Mg3ZnSTe3 (R3m)

This crystal was derived from Hg3ZnSTe3 (R3m; itself made from HgTe by substitution) by replacing Hg by Mg.

How was it computed?
We optimised the atoms and lattice with plane-wave PBEsol in our DFT code, keeping the symmetry. For comparison we relaxed it with the hybrid HSE06 (our DFT code) and the machine-learned potential PET-OMat-S.

Computing times, on virtual CPUs of a shared AMD EPYC server
Method | k-points | One run
PBEsol (our DFT code) | 6×6×6 | 56 s on 1 CPU
r2SCAN (our DFT code) | 6×6×6 | 40 s on 1 CPU
TASK (VASP) | 6×6×6 | not given
HSE06 (our DFT code) | 6×6×6 | 66 s on 8 CPUs
PET-OMat-S | n/a | under 1 s on 1 CPU
One run is the wall time to compute the 8-atom cell from scratch, at fixed geometry with those k-points, plus any analysis of its bands, orbitals and charges, which differs between methods.

Spin-orbit coupling is left out of the properties listed below, though the crystal holds Te. The formation energy's elemental references include the S8 molecule.

Where are the atoms?
The crystal is trigonal (R3m). Its primitive cell in POSCAR format:
Mg3ZnSTe3
1.0
4.3685 3.515 2.5221
0 3.515 -5.0443
-4.3685 3.515 2.5221
S Zn Te Mg
1 1 3 3
Direct
0.7405 0.7405 0.7405
0.5118 0.5118 0.5118
0.2597 0.7472 0.2597
0.7472 0.2597 0.2597
0.2597 0.2597 0.7472
0.5203 0.9803 0.9803
0.9803 0.5203 0.9803
0.9803 0.9803 0.5203

What is known of its stability?
At 0 K, PBEsol finds no imaginary vibration at the zone centre.

What does the calculation predict?
Property | Method and value
Band gap (eV) | PBEsol gives 1.52, HSE06 gives 2.47
Formation energy (eV/atom) | PBEsol gives −0.813, HSE06 gives −1.012, PET-OMat-S gives −0.860
Volume per atom (Å³) | PBEsol gives 29.05, HSE06 gives 29.57, PET-OMat-S gives 30.20
Bulk modulus (GPa) | PBEsol gives 43, HSE06 gives 44, PET-OMat-S gives 40
Harmonic-mean electron mass (m_e) | PBEsol gives 0.176, HSE06 gives 0.206

In PBEsol the gap is direct; the valence edge is mainly Te p. TASK in the program VASP disagrees on the band gap, giving 3.18 eV.